Relaxed structures: La2Ir4ZnGe3

One point defect at a time was put into La2Ir4ZnGe3: Ge-on-Ir antisite (site 1 of 3); N interstitial. The perfect cell has 30 atoms. Its lattice was held, and the atoms relaxed.

La2Ir4ZnGe3 (P-4m2), relaxed in r2SCAN+rVV10:
{"group": "P-4m2", "cell": {"a": 4.232, "c": 10.297}, "sites": [["Ge", "1d", 0, 0, 0.5], ["Ge", "2g", 0, 0.5, 0.1282], ["Ir", "1a", 0, 0, 0], ["Ir", "1b", 0.5, 0.5, 0], ["Ir", "2g", 0, 0.5, 0.3672], ["La", "2g", 0, 0.5, 0.746], ["Zn", "1c", 0.5, 0.5, 0.5]]}

A neutral Ge-on-Ir antisite (site 1 of 3) in La2Ir4ZnGe3 (P-4m2), 30-atom cell, relaxed in r2SCAN:
{"group": "C222", "cell": {"a": 6.003, "b": 18.008, "c": 10.34}, "sites": [["Ge", "2a", 0, 0, 0], ["Ge", "2d", 0, 0, 0.5], ["Ge", "4h", 0, 0.3336, 0.5], ["Ge", "4k", 0.25, 0.25, 0.1285], ["Ge", "8l", 0.2455, 0.4139, 0.868], ["Ir", "2b", 0, 0.5, 0], ["Ir", "4g", 0, 0.1698, 0], ["Ir", "4g", 0, 0.3348, 0], ["Ir", "4k", 0.25, 0.25, 0.367], ["Ir", "8l", 0.2474, 0.4155, 0.6316], ["La", "4k", 0.25, 0.25, 0.7447], ["La", "8l", 0.2472, 0.0833, 0.2529], ["Zn", "2c", 0, 0.5, 0.5], ["Zn", "4h", 0, 0.1668, 0.5]]}

A neutral Ge-on-Ir antisite (site 1 of 3) in La2Ir4ZnGe3 (P-4m2), 30-atom cell, relaxed in PBEsol:
{"group": "C222", "cell": {"a": 5.95, "b": 17.851, "c": 10.319}, "sites": [["Ge", "2a", 0, 0, 0], ["Ge", "2d", 0, 0, 0.5], ["Ge", "4h", 0, 0.3336, 0.5], ["Ge", "4k", 0.25, 0.25, 0.1297], ["Ge", "8l", 0.2454, 0.4138, 0.8674], ["Ir", "2b", 0, 0.5, 0], ["Ir", "4g", 0, 0.1696, 0], ["Ir", "4g", 0, 0.3344, 0], ["Ir", "4k", 0.25, 0.25, 0.3667], ["Ir", "8l", 0.2476, 0.4156, 0.6323], ["La", "4k", 0.25, 0.25, 0.7442], ["La", "8l", 0.2473, 0.0833, 0.2529], ["Zn", "2c", 0, 0.5, 0.5], ["Zn", "4h", 0, 0.1667, 0.5]]}

A neutral Ge-on-Ir antisite (site 1 of 3) in La2Ir4ZnGe3 (P-4m2), 30-atom cell, relaxed in r2SCAN+rVV10:
{"group": "C222", "cell": {"a": 5.985, "b": 17.954, "c": 10.297}, "sites": [["Ge", "2a", 0, 0, 0], ["Ge", "2d", 0, 0, 0.5], ["Ge", "4h", 0, 0.3337, 0.5], ["Ge", "4k", 0.25, 0.25, 0.129], ["Ge", "8l", 0.246, 0.4139, 0.8679], ["Ir", "2b", 0, 0.5, 0], ["Ir", "4g", 0, 0.1698, 0], ["Ir", "4g", 0, 0.3347, 0], ["Ir", "4k", 0.25, 0.25, 0.3675], ["Ir", "8l", 0.2475, 0.4156, 0.6316], ["La", "4k", 0.25, 0.25, 0.7447], ["La", "8l", 0.2474, 0.0832, 0.2527], ["Zn", "2c", 0, 0.5, 0.5], ["Zn", "4h", 0, 0.1667, 0.5]]}

A neutral N interstitial in La2Ir4ZnGe3 (P-4m2), 30-atom cell, relaxed in r2SCAN:
31
Lattice="-4.2445 -4.2445 0 -4.2445 8.4889 0 0 0 -10.34" pbc="T T T"
Ge -6.346 -0.026 -9.097
Ge -6.387 4.271 -9.097
Ge -2.122 0 -9.05
La -4.162 2.119 -7.781
La -4.327 6.37 -7.781
La -4.244 -2.122 -7.712
N -6.367 2.122 -7.112
Ir -6.377 0.034 -6.559
Ir -2.122 0 -6.565
Ir -6.356 4.21 -6.559
Ge -4.241 -4.24 -5.211
Ge -4.248 -0.004 -5.211
Zn -2.111 2.162 -5.248
Ge -4.244 4.244 -5.172
Zn -6.378 6.327 -5.248
Zn -6.367 2.122 -5.067
Ir -4.244 -2.122 -3.832
Ir -4.201 2.092 -3.8
Ir -4.288 6.397 -3.8
La -2.122 0 -2.693
La -6.359 4.237 -2.64
La -2.13 4.252 -2.64
Ge -4.244 -2.122 -1.375
Ge -4.231 2.124 -1.348
Ge -4.258 6.365 -1.348
Ir -2.137 -2.101 -0.059
Ir -6.367 2.122 -0.082
Ir -2.108 2.101 -0.059
Ir -4.234 -0.009 -0.045
Ir -0.011 0.009 -0.045
Ir -4.244 4.244 -0.025

A neutral N interstitial in La2Ir4ZnGe3 (P-4m2), 30-atom cell, relaxed in PBEsol:
31
Lattice="-4.2074 -4.2074 0 -4.2074 8.4149 0 0 0 -10.3186" pbc="T T T"
Ge -6.288 -0.013 -9.059
Ge -6.335 4.221 -9.059
Ge -2.104 0 -9.023
La -4.099 2.106 -7.771
La -4.316 6.309 -7.771
La -4.207 -2.104 -7.7
N -6.311 2.104 -7.129
Ir -2.104 0 -6.558
Ir -6.316 0.063 -6.551
Ir -6.306 4.145 -6.551
Ge -4.206 -4.205 -5.2
Ge -4.209 -0.003 -5.2
Zn -2.084 2.155 -5.243
Ge -4.207 4.207 -5.171
Zn -6.331 6.26 -5.243
Zn -6.311 2.104 -5.036
Ir -4.207 -2.104 -3.817
Ir -4.15 2.077 -3.789
Ir -4.264 6.338 -3.789
La -2.104 0 -2.684
La -6.316 0.011 -2.629
La -6.307 4.197 -2.629
Ge -4.207 -2.104 -1.379
Ge -4.193 2.107 -1.353
Ge -4.222 6.307 -1.353
Ir -2.119 -2.089 -0.054
Ir -6.311 2.104 -0.079
Ir -2.089 2.089 -0.054
Ir -4.196 -0.007 -0.045
Ir -0.011 0.007 -0.045
Ir -4.207 4.207 -0.022

A neutral N interstitial in La2Ir4ZnGe3 (P-4m2), 30-atom cell, relaxed in r2SCAN+rVV10:
31
Lattice="-4.2318 -4.2318 0 -4.2318 8.4636 0 0 0 -10.2974" pbc="T T T"
Ge -6.326 -0.023 -9.053
Ge -6.37 4.255 -9.053
Ge -2.116 0 -9.009
La -4.232 -2.116 -7.683
La -4.14 2.112 -7.75
La -4.324 6.351 -7.75
N -6.348 2.116 -7.095
Ir -6.361 0.038 -6.532
Ir -2.116 0 -6.535
Ir -6.335 4.193 -6.532
Ge -4.226 -4.227 -5.191
Ge -4.238 -0.005 -5.191
Zn -2.102 2.158 -5.227
Ge -4.232 4.232 -5.15
Zn -6.361 6.306 -5.227
Zn -6.348 2.116 -5.045
Ir -4.232 -2.116 -3.817
Ir -4.186 2.084 -3.787
Ir -4.278 6.38 -3.787
La -2.116 0 -2.68
La -6.34 4.222 -2.627
La -2.124 4.241 -2.627
Ge -4.232 -2.116 -1.372
Ge -4.218 2.119 -1.345
Ge -4.245 6.345 -1.345
Ir -2.13 -2.096 -0.057
Ir -6.348 2.116 -0.079
Ir -2.101 2.096 -0.057
Ir -4.221 -0.008 -0.045
Ir -0.011 0.008 -0.045
Ir -4.232 4.232 -0.022
